Relaxed structures: HfZr2TiO8

In HfZr2TiO8, every Ti atom was replaced by Si, Ge or Nb. Each began in the structure of HfZr2TiO8, and the atoms and the lattice relaxed within its symmetry.

HfZr2SiO8 (I-4), relaxed in PBEsol (VASP):
{"group": "I-4", "cell": {"a": 4.94, "c": 10.376}, "sites": [["Hf", "2c", 0, 0.5, 0.25], ["O", "8g", 0.1899, 0.8071, 0.3393], ["O", "8g", 0.2021, 0.7963, 0.0856], ["Si", "2a", 0, 0, 0], ["Zr", "2b", 0, 0, 0.5], ["Zr", "2d", 0, 0.5, 0.75]]}

HfZr2SiO8 (I-4), held on the lattice of HfZr2TiO8, relaxed in PBEsol (VASP):
{"group": "I-4", "cell": {"a": 5.01, "c": 10.36}, "sites": [["Hf", "2c", 0, 0.5, 0.25], ["O", "8g", 0.1887, 0.8081, 0.3385], ["O", "8g", 0.2013, 0.7972, 0.0852], ["Si", "2a", 0, 0, 0], ["Zr", "2b", 0, 0, 0.5], ["Zr", "2d", 0, 0.5, 0.75]]}
